Relaxed structures: PtNi3Cu2Al4

Films of PtNi3Cu2Al4 with (11-20) faces were cut to different thicknesses. Each has the bulk's composition, and bare surfaces. Indices refer to the conventional cell of the ordered crystal (P3m1). The in-plane lattice was held at the bulk's, and all atoms relaxed.

PtNi3Cu2Al4 (P3m1), relaxed in r2SCAN:
{"group": "P3m1", "cell": {"a": 4.012, "c": 9.825}, "sites": [["Al", "1a", 0, 0, 0.6614], ["Al", "1b", "1/3", "2/3", 0.0429], ["Al", "1c", "2/3", "1/3", 0.3197], ["Al", "1c", "2/3", "1/3", 0.8157], ["Cu", "1a", 0, 0, 0.1823], ["Cu", "1b", "1/3", "2/3", 0.4922], ["Ni", "1a", 0, 0, 0.4236], ["Ni", "1c", "2/3", "1/3", 0.0753], ["Ni", "1c", "2/3", "1/3", 0.5681], ["Pt", "1a", 0, 0, 0.9187]]}

PtNi3Cu2Al4 (P3m1), relaxed in r2SCAN+rVV10:
{"group": "P3m1", "cell": {"a": 4.0, "c": 9.806}, "sites": [["Al", "1a", 0, 0, 0.6614], ["Al", "1b", "1/3", "2/3", 0.0441], ["Al", "1c", "2/3", "1/3", 0.3194], ["Al", "1c", "2/3", "1/3", 0.8155], ["Cu", "1a", 0, 0, 0.1824], ["Cu", "1b", "1/3", "2/3", 0.492], ["Ni", "1a", 0, 0, 0.4235], ["Ni", "1c", "2/3", "1/3", 0.075], ["Ni", "1c", "2/3", "1/3", 0.5678], ["Pt", "1a", 0, 0, 0.9189]]}

The (11-20) surface of PtNi3Cu2Al4 (P3m1), 4.0 Å film, relaxed in r2SCAN:
20
Lattice="9.8252 0 0 0 6.9499 0 0 0 14.9986" pbc="T T F"
Cu 4.777 1.205 6.358
Al 9.583 1.167 6.422
Al 1.819 5.801 6.418
Al 3.279 3.511 6.549
Ni 9.161 5.753 6.511
Pt 0.811 3.488 6.59
Ni 4.227 5.753 6.625
Ni 5.608 3.533 6.716
Cu 8.052 3.54 6.69
Al 6.722 5.632 6.73
Ni 5.608 0.058 8.282
Cu 8.052 0.065 8.309
Al 6.722 2.157 8.269
Pt 0.811 0.013 8.408
Al 3.279 0.036 8.449
Ni 4.227 2.278 8.373
Ni 9.161 2.278 8.488
Al 1.819 2.327 8.58
Al 9.583 4.642 8.577
Cu 4.777 4.68 8.641

The (11-20) surface of PtNi3Cu2Al4 (P3m1), 4.0 Å film, relaxed in PBEsol:
20
Lattice="9.8093 0 0 0 6.9325 0 0 0 14.9986" pbc="T T F"
Cu 4.756 1.197 6.364
Al 9.511 1.188 6.412
Al 1.829 5.79 6.403
Al 3.279 3.484 6.548
Ni 9.157 5.739 6.498
Pt 0.807 3.492 6.62
Ni 4.235 5.732 6.613
Ni 5.607 3.519 6.718
Cu 8.046 3.523 6.678
Al 6.724 5.619 6.724
Ni 5.607 0.053 8.28
Cu 8.046 0.057 8.32
Al 6.724 2.153 8.275
Pt 0.807 0.025 8.379
Ni 4.235 2.266 8.386
Al 3.279 0.018 8.451
Ni 9.157 2.273 8.501
Al 1.829 2.324 8.595
Cu 4.756 4.663 8.635
Al 9.511 4.654 8.587

The (11-20) surface of PtNi3Cu2Al4 (P3m1), 4.0 Å film, relaxed in r2SCAN+rVV10:
20
Lattice="9.8053 0 0 0 6.9291 0 0 0 14.9986" pbc="T T F"
Cu 4.77 1.198 6.358
Al 9.549 1.167 6.408
Al 1.82 5.789 6.408
Al 3.271 3.492 6.545
Ni 9.144 5.733 6.513
Pt 0.806 3.48 6.602
Ni 4.224 5.732 6.626
Ni 5.6 3.522 6.717
Cu 8.035 3.525 6.688
Al 6.711 5.626 6.71
Ni 5.6 0.058 8.281
Cu 8.035 0.061 8.31
Al 6.711 2.161 8.289
Pt 0.806 0.015 8.396
Ni 4.224 2.268 8.373
Al 3.271 0.027 8.453
Ni 9.144 2.269 8.486
Al 1.82 2.324 8.591
Al 9.549 4.632 8.59
Cu 4.77 4.663 8.641

The (11-20) surface of PtNi3Cu2Al4 (P3m1), 6.0 Å film, relaxed in r2SCAN:
30
Lattice="9.8252 0 0 0 6.9499 0 0 0 16.9971" pbc="T T F"
Al 9.527 1.176 6.436
Al 1.819 5.805 6.441
Cu 4.864 1.162 6.526
Pt 0.785 3.493 6.538
Ni 9.156 5.781 6.479
Al 3.291 3.489 6.558
Ni 5.649 3.482 6.582
Cu 8.036 3.539 6.645
Ni 4.226 5.752 6.579
Al 6.713 5.707 6.748
Pt 0.826 0.012 8.499
Ni 5.658 0.031 8.499
Cu 8.07 0.009 8.499
Al 1.77 2.319 8.499
Ni 4.182 2.323 8.499
Al 6.645 2.278 8.499
Ni 9.048 2.286 8.499
Cu 4.96 4.626 8.499
Al 9.513 4.643 8.499
Al 3.315 6.947 8.499
Al 6.713 5.707 10.249
Al 3.291 3.489 10.439
Ni 5.649 3.482 10.416
Cu 8.036 3.539 10.352
Ni 4.226 5.752 10.418
Cu 4.864 1.162 10.471
Pt 0.785 3.493 10.459
Ni 9.156 5.781 10.518
Al 9.527 1.176 10.562
Al 1.819 5.805 10.556

The (11-20) surface of PtNi3Cu2Al4 (P3m1), 6.0 Å film, relaxed in PBEsol:
30
Lattice="9.8093 0 0 0 6.9325 0 0 0 16.9971" pbc="T T F"
Al 9.478 1.177 6.427
Al 1.816 5.801 6.433
Cu 4.851 1.16 6.521
Pt 0.781 3.488 6.544
Al 3.289 3.47 6.549
Ni 9.146 5.76 6.475
Ni 5.642 3.473 6.593
Cu 8.026 3.521 6.641
Ni 4.225 5.74 6.57
Al 6.707 5.686 6.762
Pt 0.822 0.013 8.499
Ni 5.649 0.038 8.499
Cu 8.061 0.012 8.499
Al 1.778 2.316 8.499
Ni 4.192 2.317 8.499
Al 6.655 2.278 8.499
Ni 9.06 2.276 8.499
Cu 4.931 4.623 8.499
Al 9.471 4.635 8.499
Al 3.314 6.928 8.499
Al 6.707 5.686 10.235
Al 3.289 3.47 10.448
Ni 5.642 3.473 10.404
Cu 8.026 3.521 10.356
Ni 4.225 5.74 10.427
Cu 4.851 1.16 10.476
Pt 0.781 3.488 10.453
Ni 9.146 5.76 10.522
Al 9.478 1.177 10.57
Al 1.816 5.801 10.564

The (11-20) surface of PtNi3Cu2Al4 (P3m1), 6.0 Å film, relaxed in r2SCAN+rVV10:
30
Lattice="9.8053 0 0 0 6.9291 0 0 0 16.9971" pbc="T T F"
Al 9.497 1.173 6.43
Al 1.817 5.795 6.435
Cu 4.856 1.157 6.527
Pt 0.78 3.484 6.542
Ni 9.137 5.761 6.479
Al 3.283 3.471 6.552
Ni 5.639 3.472 6.584
Cu 8.018 3.526 6.647
Ni 4.221 5.734 6.58
Al 6.701 5.7 6.739
Pt 0.822 0.01 8.499
Ni 5.647 0.032 8.499
Cu 8.054 0.006 8.499
Al 1.769 2.314 8.499
Ni 4.178 2.317 8.499
Al 6.636 2.272 8.499
Ni 9.034 2.276 8.499
Cu 4.954 4.612 8.499
Al 9.486 4.629 8.499
Al 3.308 6.924 8.499
Cu 8.018 3.526 10.35
Al 6.701 5.7 10.258
Al 3.283 3.471 10.445
Ni 5.639 3.472 10.414
Ni 4.221 5.734 10.417
Cu 4.856 1.157 10.47
Pt 0.78 3.484 10.455
Ni 9.137 5.761 10.518
Al 9.497 1.173 10.567
Al 1.817 5.795 10.562

The (11-20) surface of PtNi3Cu2Al4 (P3m1), 8.0 Å film, relaxed in r2SCAN:
40
Lattice="9.8252 0 0 0 6.9499 0 0 0 18.9957" pbc="T T F"
Al 9.517 1.171 6.407
Al 1.846 5.785 6.427
Cu 4.745 1.167 6.473
Pt 0.776 3.488 6.525
Al 3.271 3.463 6.491
Ni 9.172 5.759 6.453
Cu 8.019 3.513 6.649
Ni 4.254 5.706 6.596
Ni 5.63 3.467 6.668
Al 6.747 5.659 6.761
Ni 5.668 0.057 8.397
Pt 0.822 6.946 8.45
Al 3.329 0.009 8.499
Cu 8.067 0.032 8.467
Al 1.787 2.334 8.494
Ni 9.089 2.311 8.468
Ni 4.202 2.366 8.452
Al 9.489 4.64 8.52
Al 6.675 2.326 8.639
Cu 4.972 4.667 8.598
Cu 4.972 1.192 10.398
Al 6.675 5.801 10.357
Al 9.489 1.165 10.476
Pt 0.822 3.471 10.546
Al 3.329 3.484 10.497
Cu 8.067 3.507 10.529
Al 1.787 5.809 10.502
Ni 4.202 5.841 10.544
Ni 9.089 5.786 10.528
Ni 5.668 3.532 10.599
Al 6.747 2.184 12.235
Cu 8.019 0.038 12.347
Ni 5.63 6.942 12.328
Ni 4.254 2.231 12.4
Pt 0.776 0.013 12.471
Ni 9.172 2.284 12.543
Cu 4.745 4.642 12.523
Al 3.271 6.938 12.505
Al 1.846 2.31 12.569
Al 9.517 4.646 12.589

The (11-20) surface of PtNi3Cu2Al4 (P3m1), 8.0 Å film, relaxed in PBEsol:
40
Lattice="9.8093 0 0 0 6.9325 0 0 0 18.9957" pbc="T T F"
Al 9.468 1.172 6.399
Al 1.846 5.776 6.422
Cu 4.712 1.16 6.474
Al 3.266 3.444 6.483
Pt 0.77 3.482 6.535
Ni 9.162 5.738 6.453
Cu 8.007 3.493 6.646
Ni 4.254 5.687 6.598
Ni 5.621 3.447 6.677
Al 6.74 5.633 6.774
Pt 0.819 0.002 8.444
Ni 5.662 0.065 8.397
Al 3.33 0.011 8.499
Cu 8.058 0.035 8.468
Al 1.792 2.334 8.503
Ni 9.093 2.306 8.469
Ni 4.208 2.364 8.457
Al 9.447 4.633 8.521
Al 6.68 2.327 8.644
Cu 4.968 4.66 8.599
Cu 4.968 1.193 10.397
Al 6.68 5.793 10.351
Al 9.447 1.167 10.474
Al 3.33 3.477 10.497
Cu 8.058 3.501 10.528
Al 1.792 5.801 10.493
Ni 4.208 5.831 10.538
Ni 9.093 5.772 10.527
Pt 0.819 3.468 10.551
Ni 5.662 3.531 10.599
Al 6.74 2.167 12.222
Ni 5.621 6.914 12.319
Cu 8.007 0.027 12.35
Ni 4.254 2.221 12.397
Pt 0.77 0.016 12.461
Ni 9.162 2.271 12.542
Cu 4.712 4.626 12.522
Al 3.266 6.91 12.513
Al 1.846 2.31 12.574
Al 9.468 4.639 12.596

The (11-20) surface of PtNi3Cu2Al4 (P3m1), 8.0 Å film, relaxed in r2SCAN+rVV10:
40
Lattice="9.8053 0 0 0 6.9291 0 0 0 18.9957" pbc="T T F"
Al 9.483 1.167 6.402
Al 1.843 5.773 6.423
Cu 4.751 1.162 6.479
Al 3.263 3.446 6.49
Pt 0.771 3.478 6.533
Ni 9.153 5.738 6.456
Ni 4.249 5.688 6.6
Ni 5.619 3.459 6.673
Cu 8 3.5 6.652
Al 6.734 5.654 6.753
Ni 5.657 0.055 8.405
Pt 0.817 6.926 8.448
Al 3.322 0.009 8.499
Cu 8.051 0.028 8.473
Al 1.785 2.329 8.499
Ni 9.073 2.302 8.467
Ni 4.196 2.359 8.455
Al 9.463 4.626 8.523
Al 6.665 2.317 8.639
Cu 4.962 4.653 8.598
Cu 4.962 1.189 10.397
Al 6.665 5.782 10.357
Al 9.463 1.162 10.472
Pt 0.817 3.462 10.547
Al 3.322 3.473 10.496
Cu 8.051 3.492 10.523
Al 1.785 5.794 10.496
Ni 4.196 5.823 10.541
Ni 9.073 5.767 10.529
Ni 5.657 3.519 10.591
Al 6.734 2.19 12.242
Cu 8 0.036 12.344
Ni 5.619 6.924 12.323
Ni 4.249 2.224 12.395
Pt 0.771 0.013 12.463
Ni 9.153 2.273 12.54
Cu 4.751 4.627 12.516
Al 3.263 6.911 12.506
Al 1.843 2.309 12.573
Al 9.483 4.632 12.594
